Relaxed structures: BAsO4

Hydrostatic pressure was applied to BAsO4. The atoms and the lattice relaxed at each pressure.

BAsO4 (I-4), relaxed in LDA (VASP):
{"group": "I-4", "cell": {"a": 4.454, "c": 6.756}, "sites": [["As", "2a", 0, 0, 0], ["B", "2d", 0, 0.5, 0.75], ["O", "8g", 0.1649, 0.2786, 0.8669]]}

BAsO4 (I-4), at 2.5 GPa, relaxed in PBEsol (GPAW):
{"group": "I-4", "cell": {"a": 4.416, "c": 6.786}, "sites": [["As", "2a", 0, 0, 0], ["B", "2d", 0, 0.5, 0.75], ["O", "8g", 0.1731, 0.2796, 0.8666]]}

BAsO4 (I-4), at 2.5 GPa, relaxed in LDA (VASP):
{"group": "I-4", "cell": {"a": 4.356, "c": 6.748}, "sites": [["As", "2a", 0, 0, 0], ["B", "2d", 0, 0.5, 0.75], ["O", "8g", 0.1756, 0.28, 0.8668]]}

BAsO4 (I-4), at 5 GPa, relaxed in PBEsol (GPAW):
{"group": "I-4", "cell": {"a": 4.329, "c": 6.787}, "sites": [["As", "2a", 0, 0, 0], ["B", "2d", 0, 0.5, 0.75], ["O", "8g", 0.1822, 0.2807, 0.8665]]}

BAsO4 (I-4), at 5 GPa, relaxed in LDA (VASP):
{"group": "I-4", "cell": {"a": 4.266, "c": 6.764}, "sites": [["As", "2a", 0, 0, 0], ["B", "2d", 0, 0.5, 0.75], ["O", "8g", 0.1849, 0.281, 0.8665]]}

BAsO4 (I-4), at 10 GPa, relaxed in PBEsol (GPAW):
{"group": "I-4", "cell": {"a": 4.165, "c": 6.849}, "sites": [["As", "2a", 0, 0, 0], ["B", "2d", 0, 0.5, 0.75], ["O", "8g", 0.1978, 0.2824, 0.866]]}

BAsO4 (I-4), at 10 GPa, relaxed in LDA (VASP):
{"group": "I-4", "cell": {"a": 4.089, "c": 6.878}, "sites": [["As", "2a", 0, 0, 0], ["B", "2d", 0, 0.5, 0.75], ["O", "8g", 0.2012, 0.2824, 0.8659]]}
